Relaxed structures: SrCu2As2

Films of SrCu2As2 with (101) faces were cut to different thicknesses. Each has the bulk's composition, and bare surfaces. Indices refer to the conventional cell of the ordered crystal (I4/mmm). The in-plane lattice was held at the bulk's, and all atoms relaxed.

The (101) surface of SrCu2As2 (I4/mmm), 3.9 Å film, relaxed in PBEsol (VASP):
5
Lattice="4.1418 0 0 -2.0709 5.775 0 0 0 15.8717" pbc="T T F"
As 0 5.181 6.485
Cu 2.071 4.298 7.146
Sr 0 1.485 7.936
Cu 0 4.448 8.726
As 2.071 3.565 9.387

The (101) surface of SrCu2As2 (I4/mmm), 7.7 Å film, relaxed in PBEsol (VASP):
10
Lattice="4.1418 0 0 -2.0709 5.775 0 0 0 19.7386" pbc="T T F"
As 0 5.022 6.504
Cu 2.071 4.239 7.206
Sr 0 1.589 7.659
Cu 0 4.785 8.933
As 2.071 3.43 9.416
As 2.071 1.025 10.322
Cu 2.071 5.445 10.805
Sr 0 2.867 12.08
Cu 2.071 0.217 12.532
As 2.071 5.209 13.234

The (101) surface of SrCu2As2 (I4/mmm), 11.6 Å film, relaxed in PBEsol (VASP):
15
Lattice="4.1418 0 0 -2.0709 5.775 0 0 0 23.6055" pbc="T T F"
As 0 5.034 6.515
Cu 2.071 4.234 7.196
Sr 0 1.572 7.543
Cu 0 4.768 8.945
As 2.071 3.229 9.326
As 2.071 0.874 10.523
Cu 2.071 5.333 10.577
Sr 0 2.97 11.803
Cu 2.071 0.608 13.029
As 2.071 5.067 13.082
As 2.071 2.712 14.279
Cu 0 1.173 14.66
Sr 0 4.369 16.063
Cu 2.071 1.707 16.409
As 0 0.907 17.09
